Relaxed structures: C4H6O2

In C4H6O2, every O atom was replaced by S, Se or Te. Each began in the structure of C4H6O2, and the atoms and the lattice relaxed within its symmetry.

C4H6O2 (Fdd2), relaxed in rVV10 (VASP):
{"group": "Fdd2", "cell": {"a": 7.486, "b": 27.463, "c": 4.137}, "sites": [["C", "16b", 0.0507, 0.0173, 0.4982], ["C", "16b", 0.0804, 0.3094, 0.739], ["H", "16b", 0.0179, 0.1173, 0.6124], ["H", "16b", 0.0561, 0.2014, 0.3043], ["H", "16b", 0.0776, 0.3242, 0.492], ["O", "16b", 0.1152, 0.0972, 0.7161]]}

C4H6O2 (Fdd2), relaxed in PBEsol+D3(BJ) (our DFT code):
{"group": "Fdd2", "cell": {"a": 7.459, "b": 26.98, "c": 4.144}, "sites": [["C", "16b", 0.0502, 0.4823, 0.9956], ["C", "16b", 0.0813, 0.1896, 0.7569], ["H", "16b", 0.0156, 0.3809, 0.8951], ["H", "16b", 0.0563, 0.2989, 0.193], ["H", "16b", 0.0774, 0.1755, 0.0077], ["O", "16b", 0.1162, 0.4011, 0.7897]]}

C4H6S2 (Fdd2), unstable to distortion according to a learned potential, relaxed in r2SCAN+D3(BJ) (our DFT code) (doubtful):
{"group": "Fdd2", "cell": {"a": 6.829, "b": 34.369, "c": 5.086}, "sites": [["C", "16b", 0.0326, 0.291, 0.7222], ["C", "16b", 0.0642, 0.0121, 0.473], ["H", "16b", 0.0328, 0.3075, 0.5396], ["H", "16b", 0.0672, 0.0987, 0.6394], ["H", "16b", 0.1114, 0.2225, 0.2399], ["S", "16b", 0.0469, 0.3254, 0.9979]]}

C4H6S2 (Fdd2), unstable to distortion according to a learned potential, relaxed in rVV10 (VASP):
{"group": "Fdd2", "cell": {"a": 6.827, "b": 33.462, "c": 5.075}, "sites": [["C", "16b", 0.0341, 0.2929, 0.7187], ["C", "16b", 0.0638, 0.0127, 0.4667], ["H", "16b", 0.0411, 0.3117, 0.5418], ["H", "16b", 0.0829, 0.1037, 0.6503], ["H", "16b", 0.1124, 0.2205, 0.2242], ["S", "16b", 0.0451, 0.3263, 0.0104]]}

C4H6S2 (Fdd2), unstable to distortion according to a learned potential, relaxed in PBEsol+D3(BJ) (our DFT code) (doubtful: it relaxed to a cell whose proportions differ from the given one's by over 8%):
{"group": "Fdd2", "cell": {"a": 6.946, "b": 31.524, "c": 5.012}, "sites": [["C", "16b", 0.0353, 0.2945, 0.7202], ["C", "16b", 0.0636, 0.0133, 0.4635], ["H", "16b", 0.0391, 0.315, 0.542], ["H", "16b", 0.1068, 0.1116, 0.6449], ["H", "16b", 0.1084, 0.2203, 0.225], ["S", "16b", 0.049, 0.3285, 0.0166]]}

C4H6Se2 (Fdd2), relaxed in r2SCAN+D3(BJ) (our DFT code):
{"group": "Fdd2", "cell": {"a": 6.976, "b": 35.115, "c": 5.297}, "sites": [["C", "16b", 0.0271, 0.2124, 0.7828], ["C", "16b", 0.0661, 0.4889, 0.034], ["H", "16b", 0.0238, 0.1949, 0.9525], ["H", "16b", 0.0789, 0.4008, 0.8624], ["H", "16b", 0.111, 0.2734, 0.2652], ["Se", "16b", 0.0344, 0.1768, 0.491]]}

C4H6Se2 (Fdd2), relaxed in rVV10 (VASP):
{"group": "Fdd2", "cell": {"a": 6.914, "b": 34.542, "c": 5.297}, "sites": [["C", "16b", 0.0273, 0.2892, 0.7135], ["C", "16b", 0.0661, 0.0117, 0.4623], ["H", "16b", 0.0309, 0.3085, 0.5493], ["H", "16b", 0.0939, 0.104, 0.645], ["H", "16b", 0.1152, 0.2246, 0.2212], ["Se", "16b", 0.0313, 0.3243, 0.0208]]}

C4H6Se2 (Fdd2), relaxed in PBEsol+D3(BJ) (our DFT code):
{"group": "Fdd2", "cell": {"a": 6.819, "b": 32.873, "c": 5.207}, "sites": [["C", "16b", 0.0263, 0.2913, 0.7148], ["C", "16b", 0.0665, 0.0124, 0.4625], ["H", "16b", 0.033, 0.3122, 0.5495], ["H", "16b", 0.1193, 0.2232, 0.2142], ["H", "16b", 0.1209, 0.1108, 0.6444], ["Se", "16b", 0.0295, 0.326, 0.0267]]}

C4H6Te2 (Fdd2), unstable to distortion according to a learned potential, relaxed in r2SCAN+D3(BJ) (our DFT code) (doubtful):
{"group": "Fdd2", "cell": {"a": 7.191, "b": 37.134, "c": 5.568}, "sites": [["C", "16b", 0.0229, 0.2828, 0.7151], ["C", "16b", 0.0675, 0.0098, 0.4619], ["H", "16b", 0.0113, 0.2993, 0.5538], ["H", "16b", 0.0741, 0.0974, 0.6275], ["H", "16b", 0.1066, 0.232, 0.2379], ["Te", "16b", 0.0232, 0.3207, 0.0158]]}

C4H6Te2 (Fdd2), unstable to distortion according to a learned potential, relaxed in rVV10 (VASP):
{"group": "Fdd2", "cell": {"a": 7.061, "b": 36.717, "c": 5.56}, "sites": [["C", "16b", 0.0212, 0.2157, 0.7872], ["C", "16b", 0.0682, 0.4897, 0.0391], ["H", "16b", 0.0157, 0.1978, 0.9452], ["H", "16b", 0.089, 0.3979, 0.8706], ["H", "16b", 0.1143, 0.2699, 0.2717], ["Te", "16b", 0.0184, 0.1778, 0.4742]]}

C4H6Te2 (Fdd2), unstable to distortion according to a learned potential, relaxed in PBEsol+D3(BJ) (our DFT code):
{"group": "Fdd2", "cell": {"a": 6.796, "b": 35.283, "c": 5.431}, "sites": [["C", "16b", 0.0137, 0.2856, 0.7141], ["C", "16b", 0.0705, 0.0108, 0.4623], ["H", "16b", 0.0101, 0.3046, 0.5531], ["H", "16b", 0.1201, 0.1075, 0.6272], ["H", "16b", 0.1219, 0.4795, 0.4729], ["Te", "16b", 0.0077, 0.3232, 0.0325]]}
